Relaxed structures: GaAlPAs

In GaAlPAs, one Ga atom in 7 was replaced by Si, Fe or Cd. All runs used one cell of 28 atoms, in which the atoms and the lattice relaxed.

GaAlPAs (R3m), relaxed in r2SCAN (VASP):
{"group": "R3m", "cell": {"a": 3.935, "c": 19.287}, "sites": [["Al", "3a", 0, 0, 0.5027], ["As", "3a", 0, 0, 0.3753], ["Ga", "3a", 0, 0, 0.9974], ["P", "3a", 0, 0, 0.8746]]}

Si substituting for Ga in GaAlPAs (R3m), 1 in 7, spin-polarized, relaxed in r2SCAN (VASP):
{"group": "R3", "cell": {"a": 10.371, "c": 19.29}, "sites": [["Al", "3a", 0, 0, 0.502], ["Al", "9b", 0.0467, 0.8109, 0.1696], ["Al", "9b", 0.1426, 0.4275, 0.5035], ["As", "3a", 0, 0, 0.3753], ["As", "9b", 0.046, 0.8132, 0.0412], ["As", "9b", 0.1457, 0.4287, 0.3764], ["Ga", "9b", 0.0504, 0.8126, 0.6627], ["Ga", "9b", 0.141, 0.4284, 0.9969], ["P", "3a", 0, 0, 0.8791], ["P", "9b", 0.0463, 0.8086, 0.5403], ["P", "9b", 0.1422, 0.4283, 0.8747], ["Si", "3a", 0, 0, 0.9978]]}

Si substituting for Ga in GaAlPAs (R3m), 1 in 7, spin-polarized, relaxed in PBEsol (Quantum ESPRESSO):
{"group": "R3", "cell": {"a": 10.364, "c": 19.264}, "sites": [["Al", "3a", 0, 0, 0.4978], ["Al", "9b", 0.0484, 0.239, 0.163], ["Al", "9b", 0.1443, 0.7132, 0.4969], ["As", "3a", 0, 0, 0.6247], ["As", "9b", 0.0505, 0.2378, 0.2904], ["As", "9b", 0.1461, 0.7126, 0.6255], ["Ga", "9b", 0.0461, 0.2384, 0.6698], ["Ga", "9b", 0.1461, 0.7173, 0.0044], ["P", "3a", 0, 0, 0.1208], ["P", "9b", 0.0472, 0.2384, 0.7918], ["P", "9b", 0.1418, 0.7129, 0.1265], ["Si", "3a", 0, 0, 0.002]]}

Fe substituting for Ga in GaAlPAs (R3m), 1 in 7, spin-polarized, relaxed in r2SCAN (VASP):
{"group": "R3", "cell": {"a": 10.4, "c": 19.305}, "sites": [["Al", "3a", 0, 0, 0.5031], ["Al", "9b", 0.0478, 0.8096, 0.1693], ["Al", "9b", 0.143, 0.4286, 0.5028], ["As", "3a", 0, 0, 0.3757], ["As", "9b", 0.0468, 0.8124, 0.042], ["As", "9b", 0.1424, 0.4278, 0.3754], ["Fe", "3a", 0, 0, 0.9951], ["Ga", "9b", 0.0479, 0.8092, 0.6643], ["Ga", "9b", 0.1434, 0.4279, 0.9973], ["P", "3a", 0, 0, 0.874], ["P", "9b", 0.0476, 0.8095, 0.5416], ["P", "9b", 0.143, 0.4285, 0.8747]]}

Fe substituting for Ga in GaAlPAs (R3m), 1 in 7, spin-polarized, relaxed in PBEsol (Quantum ESPRESSO):
{"group": "R3", "cell": {"a": 10.368, "c": 19.299}, "sites": [["Al", "3a", 0, 0, 0.5034], ["Al", "9b", 0.0479, 0.8097, 0.1692], ["Al", "9b", 0.1435, 0.4293, 0.503], ["As", "3a", 0, 0, 0.3759], ["As", "9b", 0.0455, 0.8161, 0.0416], ["As", "9b", 0.1423, 0.4274, 0.3756], ["Fe", "3a", 0, 0, 0.9938], ["Ga", "9b", 0.0483, 0.8086, 0.6641], ["Ga", "9b", 0.1439, 0.4269, 0.9971], ["P", "3a", 0, 0, 0.8752], ["P", "9b", 0.0477, 0.8093, 0.5418], ["P", "9b", 0.1431, 0.4284, 0.8748]]}

Cd substituting for Ga in GaAlPAs (R3m), 1 in 7, relaxed in r2SCAN (VASP):
{"group": "R3", "cell": {"a": 10.42, "c": 19.523}, "sites": [["Al", "3a", 0, 0, 0.4962], ["Al", "9b", 0.0475, 0.2385, 0.1653], ["Al", "9b", 0.1412, 0.7157, 0.4962], ["As", "3a", 0, 0, 0.6239], ["As", "9b", 0.0464, 0.2402, 0.2915], ["As", "9b", 0.1342, 0.717, 0.6211], ["Cd", "3a", 0, 0, 0.0067], ["Ga", "9b", 0.0482, 0.2372, 0.6708], ["Ga", "9b", 0.1425, 0.7128, 0.0022], ["P", "3a", 0, 0, 0.1348], ["P", "9b", 0.0486, 0.2382, 0.7922], ["P", "9b", 0.1444, 0.716, 0.1235]]}

Cd substituting for Ga in GaAlPAs (R3m), 1 in 7, relaxed in PBEsol (Quantum ESPRESSO):
{"group": "R3", "cell": {"a": 10.404, "c": 19.505}, "sites": [["Al", "3a", 0, 0, 0.5038], ["Al", "9b", 0.0491, 0.8079, 0.1705], ["Al", "9b", 0.1422, 0.4278, 0.5015], ["As", "3a", 0, 0, 0.3762], ["As", "9b", 0.0501, 0.802, 0.0453], ["As", "9b", 0.1393, 0.4263, 0.3752], ["Cd", "3a", 0, 0, 0.9927], ["Ga", "9b", 0.046, 0.8089, 0.6645], ["Ga", "9b", 0.1445, 0.4294, 0.9957], ["P", "3a", 0, 0, 0.8655], ["P", "9b", 0.0493, 0.8111, 0.5433], ["P", "9b", 0.1438, 0.4285, 0.8745]]}
